Relaxed structures: Li2SnN2

A uniaxial stress strained Li2SnN2 along [0001]. Positive strain is tensile. Indices refer to the conventional cell of the ordered crystal (P-3m1). The atoms and the rest of the lattice relaxed, so that the only stress is the imposed one.

Li2SnN2 (P-3m1), relaxed in PBEsol (Quantum ESPRESSO):
{"group": "P-3m1", "cell": {"a": 3.257, "c": 5.441}, "sites": [["Li", "2d", "1/3", "2/3", 0.6214], ["N", "2d", "1/3", "2/3", 0.2267], ["Sn", "1a", 0, 0, 0]]}

Li2SnN2 (P-3m1), +0.5% uniaxial strain along [0001], relaxed in PBEsol (Quantum ESPRESSO):
{"group": "P-3m1", "cell": {"a": 3.255, "c": 5.468}, "sites": [["Li", "2d", "1/3", "2/3", 0.622], ["N", "2d", "1/3", "2/3", 0.2262], ["Sn", "1a", 0, 0, 0]]}

Li2SnN2 (P-3m1), +1% uniaxial strain along [0001], relaxed in PBEsol (Quantum ESPRESSO):
{"group": "P-3m1", "cell": {"a": 3.253, "c": 5.495}, "sites": [["Li", "2d", "1/3", "2/3", 0.6227], ["N", "2d", "1/3", "2/3", 0.2256], ["Sn", "1a", 0, 0, 0]]}

Li2SnN2 (P-3m1), +1.5% uniaxial strain along [0001], relaxed in PBEsol (Quantum ESPRESSO):
{"group": "P-3m1", "cell": {"a": 3.251, "c": 5.522}, "sites": [["Li", "2d", "1/3", "2/3", 0.6235], ["N", "2d", "1/3", "2/3", 0.225], ["Sn", "1a", 0, 0, 0]]}

Li2SnN2 (P-3m1), +1.5% uniaxial strain along [0001], other dimensions held, relaxed in PBEsol (Quantum ESPRESSO):
{"group": "P-3m1", "cell": {"a": 3.257, "c": 5.522}, "sites": [["Li", "2d", "1/3", "2/3", 0.6236], ["N", "2d", "1/3", "2/3", 0.2248], ["Sn", "1a", 0, 0, 0]]}
